Crystal record: Lu4N2O3 (C2/m)

Lu4N2O3 was derived from La4N2O3 (C2/m) by replacing La by Lu.

How was it computed?
The geometry is from r2SCAN (500 eV cutoff) under symmetry constraints. Single-point runs followed with the hybrid HSE06.

Computing times, on virtual CPUs of a shared AMD EPYC server
Method | k-points | One run
r2SCAN | 7×7×7 | 2.1 min on 1 CPU
r2SCAN+D3(BJ) | 7×7×7 | 62 s on 1 CPU
HSE06 | 4×4×4 | 73 s on 2 CPUs
DSH+SOC | 4×4×4 | 9.1 min on 6 CPUs
One run is the wall time to compute the 9-atom cell from scratch, at fixed geometry with those k-points, plus any analysis of its bands, orbitals and charges, which differs between methods. One run of DSH+SOC leaves out the run for its permittivity.

For the thermal conductivity, force constants were fitted to randomly displaced supercells, with k-meshes of their own, for the phonons' Boltzmann equation with three-phonon, four-phonon and isotope scattering. The crystal is perfect, ordered and at its 0 K volume, and conduction and scattering by electrons are left out. With r2SCAN or PBEsol, half of about 90 measured crystals came within a fifth and nine in ten within a factor of 2, not counting the softest and most anharmonic, for which no value is given. A learned potential lacks long-range dipole forces, and is typically 10 to 25% from DFT.

Where are the atoms?
data_Lu4N2O3
_symmetry_space_group_name_H-M 'C2/m'
_symmetry_Int_Tables_number 12
_cell_length_a 10.911
_cell_length_b 3.318
_cell_length_c 8.504
_cell_angle_alpha 90
_cell_angle_beta 122.09
_cell_angle_gamma 90
loop_
_atom_site_label
_atom_site_fract_x
_atom_site_fract_y
_atom_site_fract_z
N1 0.6267 0 0.364
O1 0 0 0
O2 0.8057 0 0.1743
Lu1 0.242 0 0.3347
Lu2 0.4183 0 0.1191

What is known of its stability?
At 0 K, r2SCAN finds no imaginary vibration at the zone centre.

What does the calculation predict?
Property | Method and value
Band gap (eV) | r2SCAN gives 2.25, HSE06 gives 3.12
Formation energy (eV/atom) | r2SCAN gives −2.834
Volume per atom (Å³) | r2SCAN gives 14.49
Mean lattice thermal conductivity at 300 K (W/(m K)) | r2SCAN gives 8.17

In r2SCAN the gap is indirect; the conduction edge is mainly Lu d. The hybrid DSH+SOC in a DFT program disagrees on the band gap, giving 3.92 eV.